Relaxed structures: La4Cu2O

In La4Cu2O, every Cu atom was replaced by Zn, Ag or Au. Each began in the structure of La4Cu2O, and the atoms and the lattice relaxed within its symmetry.

La4Cu2O (I4/mmm), relaxed in optB86b-vdW+U (VASP):
{"group": "I4/mmm", "cell": {"a": 4.953, "c": 14.347}, "sites": [["Cu", "4e", 0, 0, 0.3795], ["La", "4c", 0, 0.5, 0], ["La", "4e", 0, 0, 0.1866], ["O", "2a", 0, 0, 0]]}

La4Cu2O (I4/mmm), relaxed in HSE12s (our DFT code):
{"group": "I4/mmm", "cell": {"a": 5.002, "c": 14.558}, "sites": [["Cu", "4e", 0, 0, 0.3794], ["La", "4c", 0, 0.5, 0], ["La", "4e", 0, 0, 0.1868], ["O", "2a", 0, 0, 0]]}

La4Cu2O (I4/mmm), relaxed in WC (SIESTA):
{"group": "I4/mmm", "cell": {"a": 4.957, "c": 14.051}, "sites": [["Cu", "4e", 0, 0, 0.3856], ["La", "4c", 0, 0.5, 0], ["La", "4e", 0, 0, 0.1892], ["O", "2a", 0, 0, 0]]}

La4Zn2O (I4/mmm), relaxed in HSE12s (our DFT code):
{"group": "I4/mmm", "cell": {"a": 5.057, "c": 14.979}, "sites": [["La", "4c", 0, 0.5, 0], ["La", "4e", 0, 0, 0.1821], ["O", "2a", 0, 0, 0], ["Zn", "4e", 0, 0, 0.3794]]}

La4Zn2O (I4/mmm), relaxed in HSE06 (our DFT code):
{"group": "I4/mmm", "cell": {"a": 5.054, "c": 14.9}, "sites": [["La", "4c", 0, 0.5, 0], ["La", "4e", 0, 0, 0.1837], ["O", "2a", 0, 0, 0], ["Zn", "4e", 0, 0, 0.3801]]}

La4Ag2O (I4/mmm), relaxed in optB86b-vdW+U (VASP):
{"group": "I4/mmm", "cell": {"a": 4.972, "c": 15.26}, "sites": [["Ag", "4e", 0, 0, 0.3706], ["La", "4c", 0, 0.5, 0], ["La", "4e", 0, 0, 0.1791], ["O", "2a", 0, 0, 0]]}

La4Ag2O (I4/mmm), relaxed in HSE12s (our DFT code):
{"group": "I4/mmm", "cell": {"a": 5.034, "c": 15.393}, "sites": [["Ag", "4e", 0, 0, 0.3713], ["La", "4c", 0, 0.5, 0], ["La", "4e", 0, 0, 0.1791], ["O", "2a", 0, 0, 0]]}

La4Ag2O (I4/mmm), relaxed in HSE06 (our DFT code):
{"group": "I4/mmm", "cell": {"a": 5.032, "c": 15.314}, "sites": [["Ag", "4e", 0, 0, 0.3716], ["La", "4c", 0, 0.5, 0], ["La", "4e", 0, 0, 0.1796], ["O", "2a", 0, 0, 0]]}

La4Ag2O (I4/mmm), relaxed in WC (SIESTA):
{"group": "I4/mmm", "cell": {"a": 4.951, "c": 15.211}, "sites": [["Ag", "4e", 0, 0, 0.3709], ["La", "4c", 0, 0.5, 0], ["La", "4e", 0, 0, 0.1788], ["O", "2a", 0, 0, 0]]}

La4Au2O (I4/mmm), relaxed in r2SCAN (our DFT code):
{"group": "I4/mmm", "cell": {"a": 4.983, "c": 15.279}, "sites": [["Au", "4e", 0, 0, 0.3717], ["La", "4c", 0, 0.5, 0], ["La", "4e", 0, 0, 0.184], ["O", "2a", 0, 0, 0]]}

La4Au2O (I4/mmm), relaxed in HSE12s (our DFT code):
{"group": "I4/mmm", "cell": {"a": 4.985, "c": 15.338}, "sites": [["Au", "4e", 0, 0, 0.3719], ["La", "4c", 0, 0.5, 0], ["La", "4e", 0, 0, 0.1831], ["O", "2a", 0, 0, 0]]}

La4Au2O (I4/mmm), relaxed in HSE06 (our DFT code):
{"group": "I4/mmm", "cell": {"a": 4.983, "c": 15.284}, "sites": [["Au", "4e", 0, 0, 0.3718], ["La", "4c", 0, 0.5, 0], ["La", "4e", 0, 0, 0.1835], ["O", "2a", 0, 0, 0]]}

La4Ag2O (I4/mmm), held on the lattice of La4Cu2O, relaxed in PBEsol (our DFT code):
{"group": "I4/mmm", "cell": {"a": 4.915, "c": 14.207}, "sites": [["Ag", "4e", 0, 0, 0.3728], ["La", "4c", 0, 0.5, 0], ["La", "4e", 0, 0, 0.1775], ["O", "2a", 0, 0, 0]]}

La4Ag2O (I4/mmm), held on the lattice of La4Cu2O, relaxed in r2SCAN (our DFT code):
{"group": "I4/mmm", "cell": {"a": 4.993, "c": 14.358}, "sites": [["Ag", "4e", 0, 0, 0.3741], ["La", "4c", 0, 0.5, 0], ["La", "4e", 0, 0, 0.1796], ["O", "2a", 0, 0, 0]]}

La4Ag2O (I4/mmm), held on the lattice of La4Cu2O, relaxed in HSE12s (our DFT code):
{"group": "I4/mmm", "cell": {"a": 5.003, "c": 14.554}, "sites": [["Ag", "4e", 0, 0, 0.3733], ["La", "4c", 0, 0.5, 0], ["La", "4e", 0, 0, 0.1785], ["O", "2a", 0, 0, 0]]}

La4Ag2O (I4/mmm), held on the lattice of La4Cu2O, relaxed in HSE06 (our DFT code):
{"group": "I4/mmm", "cell": {"a": 4.996, "c": 14.474}, "sites": [["Ag", "4e", 0, 0, 0.3737], ["La", "4c", 0, 0.5, 0], ["La", "4e", 0, 0, 0.1789], ["O", "2a", 0, 0, 0]]}
